Relaxed structures: Pb2Sn2SeTe3

In Pb2Sn2SeTe3, a fraction x of the Te atoms was replaced by S. Every composition used one cell of 16 atoms with 6 of these sites, and the atoms and the lattice relaxed.

Pb2Sn2SeTe3 (Cmmm), relaxed in r2SCAN+rVV10:
{"group": "Cmmm", "cell": {"a": 8.957, "b": 12.637, "c": 4.484}, "sites": [["Pb", "4i", 0, 0.2431, 0], ["Se", "2a", 0, 0, 0], ["Sn", "4h", 0.2401, 0, 0.5], ["Te", "2b", 0, 0.5, 0], ["Te", "4f", 0.25, 0.25, 0.5]]}

Pb2Sn2SeTe3 (Cmmm), relaxed in CAM-B3LYP:
{"group": "Cmmm", "cell": {"a": 9.12, "b": 12.862, "c": 4.561}, "sites": [["Pb", "4i", 0, 0.2428, 0], ["Se", "2a", 0, 0, 0], ["Sn", "4h", 0.2414, 0, 0.5], ["Te", "2b", 0, 0.5, 0], ["Te", "4f", 0.25, 0.25, 0.5]]}

Pb4Sn4Se2Te5S (C2/m), unstable to distortion according to a learned potential, relaxed in PBEsol:
{"group": "C2/m", "cell": {"a": 15.221, "b": 8.798, "c": 8.791, "beta": 125.25}, "sites": [["Pb", "8j", 0.0063, 0.2604, 0.7459], ["S", "2d", 0, 0.5, 0.5], ["Se", "4e", 0.25, 0.25, 0], ["Sn", "4i", 0.2427, 0.5, 0.7529], ["Sn", "4i", 0.25, 0, 0.7614], ["Te", "2a", 0, 0, 0], ["Te", "2b", 0, 0.5, 0], ["Te", "2c", 0, 0, 0.5], ["Te", "4f", 0.25, 0.25, 0.5]]}

Pb4Sn4Se2Te5S (C2/m), unstable to distortion according to a learned potential, relaxed in HSE06:
{"group": "C2/m", "cell": {"a": 15.389, "b": 8.88, "c": 8.905, "beta": 125.22}, "sites": [["Pb", "8j", 0.0062, 0.2396, 0.7458], ["S", "2c", 0, 0, 0.5], ["Se", "4e", 0.25, 0.25, 0], ["Sn", "4i", 0.2442, 0, 0.7536], ["Sn", "4i", 0.25, 0, 0.2395], ["Te", "2a", 0, 0, 0], ["Te", "2b", 0, 0.5, 0], ["Te", "2d", 0, 0.5, 0.5], ["Te", "4f", 0.25, 0.25, 0.5]]}

Pb4Sn4Se2Te5S (C2/m), unstable to distortion according to a learned potential, relaxed in CAM-B3LYP:
{"group": "C2/m", "cell": {"a": 15.607, "b": 9.016, "c": 9.006, "beta": 125.19}, "sites": [["Pb", "8j", 0.0063, 0.239, 0.7452], ["S", "2c", 0, 0, 0.5], ["Se", "4e", 0.25, 0.25, 0], ["Sn", "4i", 0.2473, 0, 0.7558], ["Sn", "4i", 0.25, 0, 0.2395], ["Te", "2a", 0, 0, 0], ["Te", "2b", 0, 0.5, 0], ["Te", "2d", 0, 0.5, 0.5], ["Te", "4f", 0.25, 0.25, 0.5]]}

Pb4Sn4Se2Te3S3 (C2/m), unstable to distortion according to a learned potential, relaxed in PBEsol:
{"group": "C2/m", "cell": {"a": 14.91, "b": 8.599, "c": 8.59, "beta": 125.09}, "sites": [["Pb", "8j", 0.0056, 0.2408, 0.7465], ["S", "2a", 0, 0, 0], ["S", "2c", 0, 0, 0.5], ["S", "2d", 0, 0.5, 0.5], ["Se", "4e", 0.25, 0.25, 0], ["Sn", "4i", 0.2415, 0, 0.7526], ["Sn", "4i", 0.2499, 0.5, 0.7606], ["Te", "2b", 0, 0.5, 0], ["Te", "4f", 0.25, 0.25, 0.5]]}

Pb4Sn4Se2Te3S3 (C2/m), unstable to distortion according to a learned potential, relaxed in r2SCAN+rVV10:
{"group": "C2/m", "cell": {"a": 15.009, "b": 8.659, "c": 8.641, "beta": 125.06}, "sites": [["Pb", "8j", 0.0057, 0.2406, 0.7469], ["S", "2a", 0, 0, 0], ["S", "2c", 0, 0, 0.5], ["S", "2d", 0, 0.5, 0.5], ["Se", "4e", 0.25, 0.25, 0], ["Sn", "4i", 0.2422, 0, 0.7529], ["Sn", "4i", 0.2494, 0.5, 0.7597], ["Te", "2b", 0, 0.5, 0], ["Te", "4f", 0.25, 0.25, 0.5]]}

Pb4Sn4Se2Te3S3 (C2/m), unstable to distortion according to a learned potential, relaxed in HSE06:
{"group": "C2/m", "cell": {"a": 15.088, "b": 8.695, "c": 8.705, "beta": 125.08}, "sites": [["Pb", "8j", 0.0055, 0.2589, 0.7466], ["S", "2b", 0, 0.5, 0], ["S", "2c", 0, 0, 0.5], ["S", "2d", 0, 0.5, 0.5], ["Se", "4e", 0.25, 0.25, 0], ["Sn", "4i", 0.2426, 0.5, 0.753], ["Sn", "4i", 0.2496, 0.5, 0.2396], ["Te", "2a", 0, 0, 0], ["Te", "4f", 0.25, 0.25, 0.5]]}

Pb4Sn4Se2Te3S3 (C2/m), unstable to distortion according to a learned potential, relaxed in CAM-B3LYP:
{"group": "C2/m", "cell": {"a": 15.329, "b": 8.876, "c": 8.803, "beta": 124.88}, "sites": [["Pb", "8j", 0.0054, 0.2274, 0.7492], ["S", "2a", 0, 0, 0], ["S", "2b", 0, 0.5, 0], ["S", "2c", 0, 0, 0.5], ["Se", "4e", 0.25, 0.25, 0], ["Sn", "4i", 0.2198, 0.5, 0.2109], ["Sn", "4i", 0.2429, 0, 0.232], ["Te", "2d", 0, 0.5, 0.5], ["Te", "4f", 0.25, 0.25, 0.5]]}

Pb4Sn4Se2TeS5 (Immm), unstable to distortion according to a learned potential, relaxed in PBEsol:
{"group": "Immm", "cell": {"a": 8.401, "b": 8.408, "c": 11.934}, "sites": [["Pb", "4i", 0, 0, 0.2534], ["Pb", "4j", 0, 0.5, 0.2555], ["S", "2c", 0, 0, 0.5], ["S", "8k", 0.25, 0.25, 0.25], ["Se", "2a", 0, 0, 0], ["Se", "2b", 0, 0.5, 0.5], ["Sn", "8n", 0.2413, 0.2518, 0.5], ["Te", "2d", 0, 0.5, 0]]}

Pb4Sn4Se2TeS5 (Immm), unstable to distortion according to a learned potential, relaxed in HSE06:
{"group": "Immm", "cell": {"a": 8.479, "b": 8.509, "c": 12.069}, "sites": [["Pb", "4i", 0, 0, 0.2532], ["Pb", "4j", 0, 0.5, 0.2446], ["S", "2c", 0, 0, 0.5], ["S", "8k", 0.25, 0.25, 0.25], ["Se", "2a", 0, 0, 0], ["Se", "2d", 0, 0.5, 0], ["Sn", "8n", 0.2482, 0.2584, 0], ["Te", "2b", 0, 0.5, 0.5]]}

Pb4Sn4Se2TeS5 (Immm), unstable to distortion according to a learned potential, relaxed in CAM-B3LYP:
{"group": "Immm", "cell": {"a": 8.644, "b": 8.652, "c": 12.266}, "sites": [["Pb", "4i", 0, 0, 0.2529], ["Pb", "4j", 0, 0.5, 0.2554], ["S", "2c", 0, 0, 0.5], ["S", "8k", 0.25, 0.25, 0.25], ["Se", "2a", 0, 0, 0], ["Se", "2b", 0, 0.5, 0.5], ["Sn", "8n", 0.2422, 0.2516, 0.5], ["Te", "2d", 0, 0.5, 0]]}

Pb2Sn2SeS3 (Cmmm), relaxed in PBEsol:
{"group": "Cmmm", "cell": {"a": 8.303, "b": 11.768, "c": 4.155}, "sites": [["Pb", "4i", 0, 0.2536, 0], ["S", "2b", 0, 0.5, 0], ["S", "4f", 0.25, 0.25, 0.5], ["Se", "2a", 0, 0, 0], ["Sn", "4h", 0.2436, 0.5, 0.5]]}

Pb2Sn2SeS3 (Cmmm), relaxed in r2SCAN+rVV10:
{"group": "Cmmm", "cell": {"a": 8.356, "b": 11.845, "c": 4.181}, "sites": [["Pb", "4i", 0, 0.2535, 0], ["S", "2b", 0, 0.5, 0], ["S", "4f", 0.25, 0.25, 0.5], ["Se", "2a", 0, 0, 0], ["Sn", "4h", 0.244, 0.5, 0.5]]}

Pb2Sn2SeS3 (Cmmm), relaxed in HSE06:
{"group": "Cmmm", "cell": {"a": 8.395, "b": 11.887, "c": 4.198}, "sites": [["Pb", "4i", 0, 0.2534, 0], ["S", "2b", 0, 0.5, 0], ["S", "4f", 0.25, 0.25, 0.5], ["Se", "2a", 0, 0, 0], ["Sn", "4h", 0.2441, 0.5, 0.5]]}

Pb2Sn2SeS3 (Cmmm), relaxed in CAM-B3LYP:
{"group": "Cmmm", "cell": {"a": 8.535, "b": 12.101, "c": 4.268}, "sites": [["Pb", "4i", 0, 0.2535, 0], ["S", "2b", 0, 0.5, 0], ["S", "4f", 0.25, 0.25, 0.5], ["Se", "2a", 0, 0, 0], ["Sn", "4h", 0.2448, 0.5, 0.5]]}
